Relaxed structures: Sc2IrCo

Superlattices of Sc2IrCo and Sc2IrNi were built with (111) interfaces. Each has n planes of Co and then n of Ni, and n was varied. Each stands free: its atoms and lattice relaxed, so the two kinds of layer share one in-plane lattice. The two pure crystals are given unstrained, in the same structure.

Sc2IrCo (Fm-3m), spin-polarized, relaxed in PBEsol:
{"group": "Fm-3m", "cell": {"a": 6.283}, "sites": [["Co", "4a", 0, 0, 0], ["Ir", "4b", 0, 0, 0.5], ["Sc", "8c", 0.25, 0.25, 0.25]]}

Sc2IrCo (Fm-3m), spin-polarized, relaxed in HSE06:
{"group": "Fm-3m", "cell": {"a": 6.413}, "sites": [["Co", "4a", 0, 0, 0], ["Ir", "4b", 0, 0, 0.5], ["Sc", "8c", 0.25, 0.25, 0.25]]}

Sc4Ir2CoNi (R-3m), 1 + 1 superlattice, relaxed in r2SCAN:
{"group": "R-3m", "cell": {"a": 4.491, "c": 21.992}, "sites": [["Co", "3b", 0, 0, 0.5], ["Ir", "6c", 0, 0, 0.25], ["Ni", "3a", 0, 0, 0], ["Sc", "6c", 0, 0, 0.1256], ["Sc", "6c", 0, 0, 0.3756]]}

Sc4Ir2CoNi (R-3m), 1 + 1 superlattice, relaxed in HSE06:
{"group": "R-3m", "cell": {"a": 4.49, "c": 21.991}, "sites": [["Co", "3b", 0, 0, 0.5], ["Ir", "6c", 0, 0, 0.2495], ["Ni", "3a", 0, 0, 0], ["Sc", "6c", 0, 0, 0.1254], ["Sc", "6c", 0, 0, 0.3755]]}

Sc4Ir2CoNi (R-3m), 2 + 2 superlattice, relaxed in PBEsol:
{"group": "R-3m", "cell": {"a": 4.456, "c": 43.656}, "sites": [["Co", "6c", 0, 0, 0.1252], ["Ir", "3a", 0, 0, 0], ["Ir", "3b", 0, 0, 0.5], ["Ir", "6c", 0, 0, 0.2499], ["Ni", "6c", 0, 0, 0.3756], ["Sc", "6c", 0, 0, 0.0631], ["Sc", "6c", 0, 0, 0.1874], ["Sc", "6c", 0, 0, 0.3123], ["Sc", "6c", 0, 0, 0.4381]]}

Sc4Ir2CoNi (R-3m), 2 + 2 superlattice, relaxed in r2SCAN:
{"group": "R-3m", "cell": {"a": 4.49, "c": 44.0}, "sites": [["Co", "6c", 0, 0, 0.3748], ["Ir", "3a", 0, 0, 0], ["Ir", "3b", 0, 0, 0.5], ["Ir", "6c", 0, 0, 0.2501], ["Ni", "6c", 0, 0, 0.1243], ["Sc", "6c", 0, 0, 0.062], ["Sc", "6c", 0, 0, 0.1876], ["Sc", "6c", 0, 0, 0.3126], ["Sc", "6c", 0, 0, 0.437]]}

Sc4Ir2CoNi (R-3m), 2 + 2 superlattice, relaxed in HSE06:
{"group": "R-3m", "cell": {"a": 4.49, "c": 44.002}, "sites": [["Co", "6c", 0, 0, 0.1254], ["Ir", "3a", 0, 0, 0], ["Ir", "3b", 0, 0, 0.5], ["Ir", "6c", 0, 0, 0.2496], ["Ni", "6c", 0, 0, 0.3763], ["Sc", "6c", 0, 0, 0.0629], ["Sc", "6c", 0, 0, 0.1874], ["Sc", "6c", 0, 0, 0.3123], ["Sc", "6c", 0, 0, 0.4379]]}

Sc2IrNi (Fm-3m), relaxed in PBEsol:
{"group": "Fm-3m", "cell": {"a": 6.324}, "sites": [["Ir", "4b", 0, 0, 0.5], ["Ni", "4a", 0, 0, 0], ["Sc", "8c", 0.25, 0.25, 0.25]]}

Sc2IrNi (Fm-3m), relaxed in r2SCAN:
{"group": "Fm-3m", "cell": {"a": 6.371}, "sites": [["Ir", "4b", 0, 0, 0.5], ["Ni", "4a", 0, 0, 0], ["Sc", "8c", 0.25, 0.25, 0.25]]}

Sc2IrNi (Fm-3m), relaxed in HSE06:
{"group": "Fm-3m", "cell": {"a": 6.373}, "sites": [["Ir", "4b", 0, 0, 0.5], ["Ni", "4a", 0, 0, 0], ["Sc", "8c", 0.25, 0.25, 0.25]]}
